Relaxed structures: Cd2HgSe3

One point defect at a time was put into Cd2HgSe3: Se vacancy (site 2 of 3); Hg vacancy; Cd-on-Hg antisite. The perfect cell has 24 atoms. Its lattice was held, and the atoms relaxed.

Cd2HgSe3 (P21), relaxed in r2SCAN:
{"group": "P2_1", "cell": {"a": 4.354, "b": 7.106, "c": 11.495, "beta": 100.92}, "sites": [["Cd", "2a", 0.1113, 0.5008, 0.2226], ["Cd", "2a", 0.2228, 0.9993, 0.4456], ["Hg", "2a", 0.4441, 0.4992, 0.8881], ["Se", "2a", 0.1121, 0.1261, 0.2243], ["Se", "2a", 0.2224, 0.6248, 0.4447], ["Se", "2a", 0.444, 0.1221, 0.8879]]}

Cd2HgSe3 (P21), relaxed in PBEsol:
{"group": "P2_1", "cell": {"a": 4.318, "b": 7.048, "c": 11.397, "beta": 100.92}, "sites": [["Cd", "2a", 0.1114, 0.5007, 0.2228], ["Cd", "2a", 0.2227, 0.9997, 0.4456], ["Hg", "2a", 0.444, 0.499, 0.888], ["Se", "2a", 0.112, 0.1259, 0.2241], ["Se", "2a", 0.2225, 0.6252, 0.4448], ["Se", "2a", 0.444, 0.122, 0.888]]}

A neutral Se vacancy (site 2 of 3) in Cd2HgSe3 (P21), 24-atom cell, relaxed in r2SCAN:
23
Lattice="-4.3543 0 7.1057 -4.3543 0 -7.1057 -2.1772 -11.2872 0" pbc="T T T"
Se -6.351 -6.247 -4.419
Se -4.513 -2.48 -4.384
Cd -6.574 -8.801 -3.588
Cd -4.177 -4.936 -3.489
Hg -2.732 -0.959 -3.3
Se -6.461 -1.263 -1.055
Se -6.526 -8.721 -0.895
Se -8.609 -4.907 -0.887
Se -4.237 -4.974 -0.807
Se -2.043 -1.136 -0.765
Cd -4.279 -2.396 -0.232
Hg -8.688 -10.15 -0.01
Cd -6.463 -6.231 -0.013
Cd -2.029 -6.237 0.011
Cd -8.486 -2.411 0.12
Hg -4.361 -9.769 0.255
Se -8.636 -9.945 2.691
Se -6.389 -6.215 2.676
Se -4.323 -10.24 2.808
Hg -3.375 -2.295 2.834
Cd -6.362 -8.779 3.58
Cd -4.18 -5.101 3.587
Se -6.482 -8.727 6.249

A neutral Se vacancy (site 2 of 3) in Cd2HgSe3 (P21), 24-atom cell, relaxed in PBEsol:
23
Lattice="-4.3177 0 7.0481 -4.3177 0 -7.0481 -2.1588 -11.1907 0" pbc="T T T"
Se -6.301 -6.204 -4.387
Se -4.489 -2.443 -4.353
Cd -6.549 -8.732 -3.552
Cd -4.151 -4.893 -3.467
Hg -2.72 -0.931 -3.238
Se -6.385 -1.264 -1.07
Se -6.481 -8.654 -0.879
Se -8.544 -4.865 -0.898
Se -4.209 -4.937 -0.805
Se -2.029 -1.134 -0.729
Cd -4.245 -2.394 -0.148
Hg -8.628 -10.065 -0.02
Cd -6.421 -6.175 -0.013
Cd -2.017 -6.187 0.006
Cd -8.394 -2.402 0.108
Hg -4.33 -9.716 0.247
Se -8.587 -9.853 2.661
Se -6.329 -6.146 2.655
Se -4.315 -10.187 2.797
Hg -3.191 -2.269 2.791
Cd -6.324 -8.691 3.541
Cd -4.132 -4.978 3.518
Se -6.444 -8.663 6.196

A neutral Hg vacancy in Cd2HgSe3 (P21), 24-atom cell, spin-polarized, relaxed in r2SCAN:
23
Lattice="-4.3543 0 7.1057 -4.3543 0 -7.1057 -2.1772 -11.2872 0" pbc="T T T"
Se -6.527 -6.251 -4.44
Se -4.221 -2.405 -4.401
Cd -6.465 -8.809 -3.595
Cd -4.353 -4.922 -3.594
Hg -6.533 -1.44 -3.634
Se -2.178 -1.295 -1.019
Se -6.521 -8.779 -0.895
Se -8.705 -4.985 -0.889
Se -4.362 -4.98 -0.895
Se -6.531 -1.252 -0.902
Hg -4.358 -10.187 0.021
Cd -6.531 -6.26 -0.001
Cd -2.184 -6.252 -0.02
Hg -8.706 -10.025 0.129
Cd -8.757 -2.447 0.056
Cd -4.306 -2.446 0.06
Se -8.71 -10.183 2.74
Se -4.353 -10.052 2.7
Se -6.533 -6.265 2.678
Se -4.486 -2.415 2.708
Cd -6.594 -8.82 3.52
Cd -4.35 -4.934 3.521
Se -6.543 -8.781 6.217

A neutral Hg vacancy in Cd2HgSe3 (P21), 24-atom cell, spin-polarized, relaxed in PBEsol:
23
Lattice="-4.3177 0 7.0481 -4.3177 0 -7.0481 -2.1588 -11.1907 0" pbc="T T T"
Se -6.471 -6.196 -4.406
Se -4.163 -2.362 -4.349
Cd -6.403 -8.734 -3.57
Cd -4.317 -4.866 -3.57
Hg -6.479 -1.424 -3.602
Se -2.159 -1.282 -1.047
Se -6.469 -8.71 -0.887
Se -8.633 -4.939 -0.884
Se -4.325 -4.935 -0.889
Se -6.475 -1.257 -0.888
Hg -4.32 -10.1 0.017
Cd -6.477 -6.207 -0.002
Cd -2.165 -6.201 -0.023
Hg -8.633 -9.956 0.122
Cd -8.704 -2.423 0.074
Cd -4.248 -2.423 0.075
Se -8.637 -10.131 2.724
Se -4.317 -9.97 2.678
Se -6.478 -6.21 2.657
Se -4.471 -2.374 2.7
Cd -6.548 -8.747 3.486
Cd -4.312 -4.878 3.485
Se -6.485 -8.713 6.165

A neutral Cd-on-Hg antisite in Cd2HgSe3 (P21), 24-atom cell, relaxed in r2SCAN:
24
Lattice="-4.3543 0 7.1057 -4.3543 0 -7.1057 -2.1772 -11.2872 0" pbc="T T T"
Se -6.531 -6.265 -4.44
Se -4.341 -2.52 -4.442
Cd -6.532 -8.773 -3.561
Cd -4.355 -5.023 -3.55
Hg -6.531 -1.261 -3.547
Se -6.535 -8.758 -0.896
Se -8.709 -5.019 -0.886
Se -4.355 -5.02 -0.886
Se -6.531 -1.271 -0.865
Se -2.177 -1.272 -0.89
Hg -8.708 -10.03 0.014
Hg -4.355 -10.032 -0.005
Cd -6.532 -6.259 0.006
Cd -2.177 -6.26 0.003
Cd -8.715 -2.512 0.001
Cd -4.348 -2.513 0.001
Se -8.709 -10.033 2.696
Se -4.354 -10.022 2.677
Se -6.532 -6.266 2.668
Se -4.367 -2.52 2.663
Cd -6.531 -8.775 3.545
Cd -4.353 -5.023 3.556
Cd -6.531 -1.258 3.553
Se -6.528 -8.76 6.21

A neutral Cd-on-Hg antisite in Cd2HgSe3 (P21), 24-atom cell, relaxed in PBEsol:
24
Lattice="-4.3177 0 7.0481 -4.3177 0 -7.0481 -2.1588 -11.1907 0" pbc="T T T"
Se -6.476 -6.211 -4.403
Se -4.305 -2.498 -4.406
Cd -6.478 -8.698 -3.531
Cd -4.318 -4.98 -3.522
Hg -6.476 -1.25 -3.52
Se -6.481 -8.684 -0.888
Se -8.636 -4.977 -0.88
Se -4.318 -4.977 -0.88
Se -6.476 -1.258 -0.86
Se -2.159 -1.26 -0.878
Hg -8.635 -9.944 0.016
Hg -4.318 -9.943 -0.009
Cd -6.477 -6.205 0.004
Cd -2.159 -6.206 0.003
Cd -8.639 -2.492 0.001
Cd -4.314 -2.492 0.002
Se -6.477 -6.214 2.645
Se -4.33 -2.498 2.643
Se -8.636 -9.949 2.675
Se -4.317 -9.937 2.653
Cd -6.475 -8.7 3.518
Cd -4.317 -4.981 3.526
Cd -6.476 -1.25 3.528
Se -6.472 -8.685 6.161
